Relaxed structures: CuV2O6

One point defect at a time was put into CuV2O6: O vacancy (site 3 of 3); V-on-Cu antisite. The perfect cell has 36 atoms. Its lattice was held, and the atoms relaxed.

A neutral O vacancy (site 3 of 3) in CuV2O6 (P-1), 36-atom cell, spin-polarized, relaxed in PBEsol:
35
Lattice="5.8514 -4.8201 0.1116 -4.0857 -1.2576 -6.5709 4.4118 3.4917 -6.7509" pbc="T T T"
Cu 0.443 2.127 -13.289
O 2.371 1.041 -12.507
O 6.182 -1.668 -11.556
V 2.52 0.096 -11.136
O 4.359 0.432 -10.788
O 0.806 0.269 -10.528
O -1.027 0.766 -9.27
O 2.625 0.58 -9.144
V 3.051 -3.914 -8.751
V 4.418 0.784 -8.831
V 0.785 0.914 -8.656
O 2.961 -2.344 -8.259
O 6.736 -2.31 -8.156
O -0.577 -2.241 -8.015
O 4.663 -0.208 -7.517
O 2.946 -4.87 -7.408
O 8.108 -0.01 -7.271
O 0.58 0.083 -7.232
Cu 3.393 -1.432 -6.633
Cu 6.648 -1.198 -6.628
Cu -0.839 -1.1 -6.545
O 3.211 2.181 -5.985
O 5.242 -2.369 -5.83
O 2.271 -2.659 -5.621
O 3.276 -0.3 -5.085
O 6.669 -0.233 -5.003
O -1.03 -0.049 -4.971
V 5.499 -3.399 -4.551
V 3.186 1.269 -4.608
V 1.619 -3.563 -4.434
O 1.337 1.352 -4.159
O 5.13 -2.777 -2.85
O 2.082 -3.04 -2.733
V 3.602 -2.565 -1.871
O 0.182 -1.154 -1.596
